Relaxed structures: CoAl4

Films of CoAl4 with (10-11) faces were cut to different thicknesses. Each has the bulk's composition, and bare surfaces. The in-plane lattice was held at the bulk's, and all atoms relaxed.

The (10-11) surface of CoAl4 (R-3m), 4.9 Å film, spin-polarized, relaxed in PBE (VASP):
10
Lattice="10.9631 0.0369 0 -0.3692 2.7846 0 0 0 17.3557" pbc="T T F"
Al 8.788 2.582 6.779
Al 4.253 0.564 7.423
Al 6.301 2.252 7.481
Co 10.605 1.406 7.719
Al 1.709 0.227 7.98
Al 8.501 1.127 9.376
Co 10.198 2.769 9.637
Al 5.957 0.79 9.932
Al 3.54 1.886 9.874
Al 1.052 1.556 10.576

The (10-11) surface of CoAl4 (R-3m), 7.3 Å film, spin-polarized, relaxed in PBE (VASP):
15
Lattice="10.9631 0.0369 0 -0.3692 2.7846 0 0 0 19.8014" pbc="T T F"
Al 4.808 0.638 6.682
Al 2.227 0.295 7.292
Al 9.175 2.633 7.477
Co 0.25 1.45 7.916
Al 6.521 2.281 8.078
Al 3.907 1.935 9.147
Al 8.46 1.122 9.802
Co 10.215 2.771 9.901
Al 1.376 1.599 9.999
Al 5.929 0.786 10.654
Al 3.315 0.44 11.723
Co 9.586 1.271 11.885
Al 0.661 0.088 12.324
Al 7.609 2.426 12.51
Al 5.028 2.083 13.12

The (10-11) surface of CoAl4 (R-3m), 9.8 Å film, spin-polarized, relaxed in PBE (VASP):
20
Lattice="10.9631 0.0369 0 -0.3692 2.7846 0 0 0 22.2471" pbc="T T F"
Al 4.856 0.644 6.756
Al 9.394 2.662 7.211
Al 2.221 0.295 7.499
Al 6.776 2.315 7.959
Co 0.246 1.449 8.176
Al 4.119 1.963 9.123
Al 8.896 1.18 9.592
Al 1.657 1.637 10.157
Co 10.536 2.814 10.237
Al 6.204 0.823 10.52
Al 3.627 0.481 11.727
Co 9.889 1.311 12.01
Al 7.804 2.452 12.09
Al 0.935 0.124 12.655
Al 5.342 2.125 13.124
Co 9.215 2.639 14.071
Al 2.686 1.773 14.288
Al 7.61 1.009 14.748
Al 0.068 1.426 15.036
Al 4.975 0.66 15.491
